Relaxed structures: TiPt4S4Se6

One point defect at a time was put into TiPt4S4Se6: Pt-on-Se antisite (site 3 of 6); Ti interstitial. The perfect cell has 45 atoms. Its lattice was held, and the atoms relaxed.

TiPt4S4Se6 (P3m1), relaxed in rev-vdW-DF2 (Quantum ESPRESSO):
{"group": "P3m1", "cell": {"a": 3.659, "c": 26.102}, "sites": [["Pt", "1a", 0, 0, 0.2074], ["Pt", "1a", 0, 0, 0.3989], ["Pt", "1a", 0, 0, 0.5895], ["Pt", "1a", 0, 0, 0.795], ["S", "1b", "1/3", "2/3", 0.0595], ["S", "1b", "1/3", "2/3", 0.2526], ["S", "1c", "2/3", "1/3", 0.1618], ["S", "1c", "2/3", "1/3", 0.5433], ["Se", "1b", "1/3", "2/3", 0.4507], ["Se", "1b", "1/3", "2/3", 0.6408], ["Se", "1b", "1/3", "2/3", 0.8471], ["Se", "1c", "2/3", "1/3", 0.347], ["Se", "1c", "2/3", "1/3", 0.7431], ["Se", "1c", "2/3", "1/3", 0.9521], ["Ti", "1a", 0, 0, 0.0112]]}

A neutral Pt-on-Se antisite (site 3 of 6) in TiPt4S4Se6 (P3m1), 45-atom cell, relaxed in r2SCAN+D3(BJ) (VASP):
{"group": "P31m", "cell": {"a": 6.28, "c": 26.913}, "sites": [["Pt", "1a", 0, 0, 0.3425], ["Pt", "3c", 0, 0.3288, 0.4023], ["Pt", "3c", 0, 0.3333, 0.794], ["Pt", "3c", 0, 0.3335, 0.5941], ["Pt", "3c", 0, 0.3346, 0.2149], ["S", "1a", 0, 0, 0.7499], ["S", "1a", 0, 0, 0.9465], ["S", "2b", "1/3", "2/3", 0.7499], ["S", "2b", "1/3", "2/3", 0.9466], ["S", "3c", 0, 0.6667, 0.8383], ["S", "3c", 0, 0.6717, 0.4459], ["Se", "1a", 0, 0, 0.1652], ["Se", "1a", 0, 0, 0.5438], ["Se", "2b", "1/3", "2/3", 0.1641], ["Se", "2b", "1/3", "2/3", 0.3537], ["Se", "2b", "1/3", "2/3", 0.544], ["Se", "3c", 0, 0.6667, 0.6446], ["Se", "3c", 0, 0.6671, 0.0509], ["Se", "3c", 0, 0.6805, 0.2664], ["Ti", "3c", 0, 0.3333, 0.9937]]}

A neutral Pt-on-Se antisite (site 3 of 6) in TiPt4S4Se6 (P3m1), 45-atom cell, relaxed in rev-vdW-DF2 (Quantum ESPRESSO):
{"group": "P31m", "cell": {"a": 6.337, "c": 26.102}, "sites": [["Pt", "1a", 0, 0, 0.3428], ["Pt", "3c", 0, 0.3285, 0.4049], ["Pt", "3c", 0, 0.3334, 0.7921], ["Pt", "3c", 0, 0.3335, 0.5958], ["Pt", "3c", 0, 0.3347, 0.213], ["S", "1a", 0, 0, 0.7468], ["S", "1a", 0, 0, 0.9445], ["S", "2b", "1/3", "2/3", 0.7469], ["S", "2b", "1/3", "2/3", 0.9447], ["S", "3c", 0, 0.6666, 0.8379], ["S", "3c", 0, 0.6721, 0.4498], ["Se", "1a", 0, 0, 0.1618], ["Se", "1a", 0, 0, 0.5436], ["Se", "2b", "1/3", "2/3", 0.1608], ["Se", "2b", "1/3", "2/3", 0.3545], ["Se", "2b", "1/3", "2/3", 0.5441], ["Se", "3c", 0, 0.6668, 0.6478], ["Se", "3c", 0, 0.6674, 0.0521], ["Se", "3c", 0, 0.6821, 0.2667], ["Ti", "3c", 0, 0.3332, 0.9928]]}

A neutral Ti interstitial in TiPt4S4Se6 (P3m1), 45-atom cell, relaxed in r2SCAN+D3(BJ) (VASP):
{"group": "P31m", "cell": {"a": 6.28, "c": 26.913}, "sites": [["Pt", "1a", 0, 0, 0.2052], ["Pt", "1a", 0, 0, 0.4112], ["Pt", "1a", 0, 0, 0.6032], ["Pt", "1a", 0, 0, 0.788], ["Pt", "2b", "1/3", "2/3", 0.205], ["Pt", "2b", "1/3", "2/3", 0.4113], ["Pt", "2b", "1/3", "2/3", 0.6037], ["Pt", "2b", "1/3", "2/3", 0.7927], ["S", "3c", 0, 0.323, 0.838], ["S", "3c", 0, 0.3333, 0.456], ["S", "3c", 0, 0.6595, 0.7473], ["S", "3c", 0, 0.6711, 0.9423], ["Se", "3c", 0, 0.3322, 0.6536], ["Se", "3c", 0, 0.3337, 0.2553], ["Se", "3c", 0, 0.3391, 0.0489], ["Se", "3c", 0, 0.6659, 0.5533], ["Se", "3c", 0, 0.6666, 0.3616], ["Se", "3c", 0, 0.6671, 0.1547], ["Ti", "1a", 0, 0, 0.8925], ["Ti", "1a", 0, 0, 0.9968], ["Ti", "2b", "1/3", "2/3", 0.9929]]}

A neutral Ti interstitial in TiPt4S4Se6 (P3m1), 45-atom cell, relaxed in rev-vdW-DF2 (Quantum ESPRESSO):
{"group": "P31m", "cell": {"a": 6.337, "c": 26.102}, "sites": [["Pt", "1a", 0, 0, 0.2082], ["Pt", "1a", 0, 0, 0.4118], ["Pt", "1a", 0, 0, 0.6011], ["Pt", "1a", 0, 0, 0.7851], ["Pt", "2b", "1/3", "2/3", 0.208], ["Pt", "2b", "1/3", "2/3", 0.4118], ["Pt", "2b", "1/3", "2/3", 0.6015], ["Pt", "2b", "1/3", "2/3", 0.7899], ["S", "3c", 0, 0.3244, 0.8367], ["S", "3c", 0, 0.3333, 0.458], ["S", "3c", 0, 0.6598, 0.743], ["S", "3c", 0, 0.6712, 0.9423], ["Se", "3c", 0, 0.3325, 0.6533], ["Se", "3c", 0, 0.3337, 0.2599], ["Se", "3c", 0, 0.3392, 0.0522], ["Se", "3c", 0, 0.6661, 0.5495], ["Se", "3c", 0, 0.6666, 0.3604], ["Se", "3c", 0, 0.667, 0.156], ["Ti", "1a", 0, 0, 0.8918], ["Ti", "1a", 0, 0, 0.9987], ["Ti", "2b", "1/3", "2/3", 0.9939]]}
